Relaxed structures: Si3Ge2Sn

Films of Si3Ge2Sn with (010) faces were cut to different thicknesses. Hydrogen caps every broken bond. Indices refer to the conventional cell of the ordered crystal (Cm). The in-plane lattice was held at the bulk's, and all atoms relaxed.

Si3Ge2Sn (Cm), relaxed in HSE06:
{"group": "Cm", "cell": {"a": 13.364, "b": 4.018, "c": 5.708, "beta": 115.24}, "sites": [["Ge", "2a", 0.1616, 0.5, 0.6644], ["Ge", "2a", 0.3358, 0.5, 0.6154], ["Si", "2a", 0.0044, 0, 0.0069], ["Si", "2a", 0.0092, 0.5, 0.24], ["Si", "2a", 0.1553, 0, 0.8967], ["Sn", "2a", 0.3337, 0, 0.3267]]}

The (010) surface of Si3Ge2Sn (Cm), 4.0 Å film, hydrogen-capped, relaxed in HSE06:
24
Lattice="12.0883 0 0 -0.0048 5.7077 0 0 0 17.7172" pbc="T T F"
H 10.079 1.988 6.232
H 0.263 5.201 6.623
H 7.754 5.161 6.643
H 1.994 1.951 6.7
H 4.062 5.023 6.731
H 6.053 1.946 6.789
Sn 10.07 2.916 7.678
Si 0.128 4.335 7.831
Si 7.896 4.289 7.846
Ge 1.993 2.847 7.952
Si 6.057 2.841 7.984
Ge 4.055 4.14 7.995
Ge 10.102 1.286 9.723
Si 0.01 5.695 9.733
Ge 8.035 5.7 9.765
Si 1.854 1.435 9.871
Si 6.174 1.481 9.886
Sn 4.028 0.062 10.039
H 0.006 4.8 10.929
H 10.109 2.169 10.986
H 8.035 4.805 11.018
H 1.713 2.307 11.074
H 6.309 2.347 11.094
H 4.033 4.842 11.485

The (010) surface of Si3Ge2Sn (Cm), 4.0 Å film, hydrogen-capped, relaxed in PBEsol:
24
Lattice="12.0627 -0.0003 0 -0.005 5.6973 0 0 0 17.7172" pbc="T T F"
H 10.049 1.977 6.23
H 0.266 5.202 6.604
H 7.73 5.169 6.641
H 1.998 1.935 6.695
H 4.059 5.021 6.732
H 6.039 1.923 6.793
Sn 10.047 2.913 7.681
Si 0.13 4.328 7.823
Si 7.876 4.285 7.851
Ge 1.99 2.841 7.952
Si 6.045 2.834 7.993
Ge 4.047 4.131 8.002
Ge 10.081 1.282 9.715
Si 0.011 5.682 9.724
Ge 8.019 5.689 9.766
Si 1.847 1.436 9.866
Si 6.164 1.479 9.894
Sn 4.018 0.064 10.036
H 0.005 4.771 10.924
H 10.093 2.172 10.985
H 8.027 4.784 11.022
H 1.701 2.32 11.076
H 6.3 2.353 11.113
H 4.015 4.826 11.488

The (010) surface of Si3Ge2Sn (Cm), 4.0 Å film, hydrogen-capped, relaxed in r2SCAN:
24
Lattice="12.0884 0.0003 0 -0.0047 5.7092 0 0 0 17.7172" pbc="T T F"
H 10.075 1.984 6.234
H 0.271 5.201 6.619
H 7.749 5.167 6.646
H 2.001 1.956 6.708
H 4.06 5.017 6.739
H 6.05 1.946 6.795
Sn 10.07 2.919 7.677
Si 0.133 4.337 7.828
Si 7.892 4.293 7.847
Ge 1.995 2.849 7.957
Si 6.055 2.843 7.989
Ge 4.055 4.138 8.002
Ge 10.101 1.284 9.716
Si 0.009 5.698 9.728
Ge 8.037 5.704 9.76
Si 1.85 1.439 9.87
Si 6.179 1.482 9.89
Sn 4.028 0.064 10.04
H 0.004 4.8 10.922
H 10.107 2.162 10.978
H 8.043 4.81 11.009
H 1.707 2.312 11.072
H 6.317 2.346 11.098
H 4.029 4.838 11.484

The (010) surface of Si3Ge2Sn (Cm), 6.0 Å film, hydrogen-capped, relaxed in HSE06:
30
Lattice="12.0883 0 0 -0.0048 5.7077 0 0 0 19.723" pbc="T T F"
H 10.1 1.997 6.329
H 4.055 4.913 6.501
H 6.186 1.936 6.745
H 1.84 1.951 6.671
H 7.843 5.203 6.709
H 0.181 5.259 6.742
Sn 10.073 2.909 7.787
Ge 4.056 4.103 7.812
Si 6.084 2.843 7.928
Ge 1.965 2.852 7.916
Si 7.911 4.312 7.905
Si 0.111 4.363 7.935
Sn 4.035 0.022 9.862
Ge 10.096 1.289 9.862
Si 1.893 1.46 9.862
Si 6.141 1.516 9.862
Si 0.037 5.706 9.862
Ge 8.002 5.696 9.862
Si 6.084 2.843 11.795
Ge 1.965 2.852 11.807
Si 7.911 4.312 11.818
Si 0.111 4.363 11.788
Sn 10.073 2.909 11.936
Ge 4.056 4.103 11.911
H 6.186 1.936 12.978
H 7.843 5.203 13.014
H 0.181 5.259 12.981
H 1.84 1.951 13.052
H 4.055 4.913 13.222
H 10.1 1.997 13.394

The (010) surface of Si3Ge2Sn (Cm), 6.0 Å film, hydrogen-capped, relaxed in PBEsol:
30
Lattice="12.0627 -0.0003 0 -0.005 5.6973 0 0 0 19.723" pbc="T T F"
H 10.079 1.987 6.331
H 4.044 4.908 6.5
H 1.83 1.934 6.672
H 6.177 1.916 6.74
H 7.829 5.211 6.705
H 0.181 5.265 6.738
Sn 10.052 2.904 7.796
Ge 4.047 4.091 7.818
Ge 1.959 2.845 7.921
Si 6.071 2.836 7.93
Si 7.893 4.307 7.91
Si 0.113 4.358 7.939
Sn 4.027 0.02 9.862
Ge 10.074 1.285 9.862
Si 1.888 1.46 9.862
Si 6.13 1.514 9.862
Si 0.037 5.697 9.862
Ge 7.984 5.685 9.862
Ge 1.959 2.845 11.802
Si 6.071 2.836 11.793
Si 7.893 4.307 11.813
Si 0.113 4.358 11.784
Sn 10.052 2.904 11.927
Ge 4.047 4.091 11.905
H 6.177 1.916 12.983
H 7.829 5.211 13.018
H 0.181 5.265 12.986
H 1.83 1.934 13.051
H 4.044 4.908 13.223
H 10.079 1.987 13.392

The (010) surface of Si3Ge2Sn (Cm), 6.0 Å film, hydrogen-capped, relaxed in r2SCAN:
30
Lattice="12.0884 0.0003 0 -0.0047 5.7092 0 0 0 19.723" pbc="T T F"
H 10.098 1.994 6.331
H 4.05 4.906 6.508
H 6.185 1.939 6.746
H 1.844 1.956 6.679
H 7.844 5.21 6.712
H 0.185 5.259 6.743
Sn 10.073 2.908 7.79
Ge 4.055 4.1 7.817
Si 6.083 2.846 7.929
Ge 1.966 2.854 7.921
Si 7.909 4.317 7.908
Si 0.115 4.364 7.936
Sn 4.035 0.024 9.862
Ge 10.095 1.286 9.862
Si 1.891 1.463 9.862
Si 6.145 1.517 9.862
Si 0.036 5.709 9.862
Ge 8.003 5.698 9.862
Si 6.083 2.846 11.794
Ge 1.966 2.854 11.802
Si 7.909 4.317 11.815
Si 0.115 4.364 11.787
Sn 10.073 2.908 11.933
Ge 4.055 4.1 11.906
H 6.185 1.939 12.977
H 1.844 1.956 13.044
H 7.844 5.21 13.011
H 0.185 5.259 12.98
H 4.05 4.906 13.215
H 10.098 1.994 13.392

The (010) surface of Si3Ge2Sn (Cm), 8.0 Å film, hydrogen-capped, relaxed in HSE06:
36
Lattice="12.0883 0 0 -0.0048 5.7077 0 0 0 21.7289" pbc="T T F"
H 10.098 2.07 6.248
H 4.067 4.88 6.481
H 1.845 1.933 6.696
H 7.801 5.205 6.719
H 6.183 1.902 6.799
H 0.213 5.272 6.758
Sn 10.073 2.927 7.739
Ge 4.059 4.096 7.808
Ge 1.968 2.847 7.931
Si 7.898 4.311 7.913
Si 0.122 4.364 7.941
Si 6.081 2.834 7.964
Ge 10.098 1.28 9.79
Sn 4.034 0.021 9.854
Si 1.893 1.467 9.886
Si 6.139 1.523 9.912
Si 0.041 5.705 9.87
Ge 8 5.697 9.869
Si 7.935 4.321 11.843
Si 0.093 4.377 11.817
Ge 1.958 2.843 11.859
Si 6.087 2.851 11.859
Sn 10.076 2.875 11.875
Ge 4.051 4.134 11.939
Si 1.856 1.457 13.816
Si 6.169 1.51 13.788
Si 0.035 5.687 13.765
Ge 8.01 5.701 13.798
Ge 10.106 1.243 13.921
Sn 4.031 0.073 13.989
H 0.136 4.756 14.93
H 1.759 2.351 15.009
H 6.259 2.418 14.971
H 7.886 4.787 15.033
H 10.113 2.026 15.248
H 4.052 4.924 15.481

The (010) surface of Si3Ge2Sn (Cm), 8.0 Å film, hydrogen-capped, relaxed in PBEsol:
36
Lattice="12.0627 -0.0003 0 -0.005 5.6973 0 0 0 21.7289" pbc="T T F"
H 10.077 2.064 6.252
H 4.056 4.87 6.477
H 1.832 1.915 6.699
H 7.785 5.213 6.719
H 6.177 1.88 6.797
H 0.214 5.279 6.756
Sn 10.052 2.924 7.752
Ge 4.05 4.083 7.813
Ge 1.962 2.84 7.938
Si 7.879 4.307 7.92
Si 0.124 4.359 7.948
Si 6.07 2.825 7.968
Ge 10.076 1.276 9.794
Sn 4.025 0.019 9.854
Si 1.887 1.466 9.889
Si 6.129 1.52 9.914
Si 0.04 5.696 9.873
Ge 7.983 5.686 9.873
Si 7.916 4.314 11.84
Si 0.095 4.369 11.814
Ge 1.954 2.838 11.856
Si 6.074 2.847 11.856
Sn 10.054 2.868 11.875
Ge 4.042 4.125 11.935
Si 1.85 1.458 13.809
Si 6.158 1.511 13.781
Si 0.036 5.674 13.761
Ge 7.991 5.689 13.791
Ge 10.084 1.234 13.916
Sn 4.023 0.076 13.977
H 0.143 4.729 14.932
H 1.756 2.365 15.01
H 6.248 2.43 14.973
H 7.861 4.764 15.03
H 10.09 2.022 15.252
H 4.043 4.913 15.477

The (010) surface of Si3Ge2Sn (Cm), 8.0 Å film, hydrogen-capped, relaxed in r2SCAN:
36
Lattice="12.0884 0.0003 0 -0.0047 5.7092 0 0 0 21.7289" pbc="T T F"
H 10.096 2.069 6.248
H 4.062 4.872 6.486
H 1.848 1.937 6.706
H 7.801 5.211 6.723
H 6.183 1.905 6.8
H 0.217 5.271 6.757
Sn 10.073 2.927 7.742
Ge 4.058 4.094 7.813
Ge 1.969 2.85 7.938
Si 7.895 4.316 7.915
Si 0.126 4.365 7.942
Si 6.081 2.836 7.965
Ge 10.097 1.278 9.791
Sn 4.034 0.021 9.855
Si 1.891 1.47 9.888
Si 6.143 1.524 9.912
Si 0.04 5.708 9.87
Ge 8.001 5.699 9.87
Si 7.933 4.325 11.84
Si 0.096 4.378 11.817
Ge 1.959 2.844 11.859
Si 6.087 2.853 11.859
Sn 10.075 2.876 11.874
Ge 4.051 4.132 11.938
Si 1.854 1.461 13.814
Si 6.173 1.511 13.787
Si 0.034 5.69 13.764
Ge 8.011 5.705 13.791
Ge 10.105 1.239 13.916
Sn 4.031 0.072 13.987
H 0.136 4.76 14.929
H 1.759 2.356 15.006
H 6.264 2.417 14.972
H 7.89 4.792 15.023
H 10.108 2.018 15.242
H 4.05 4.923 15.481
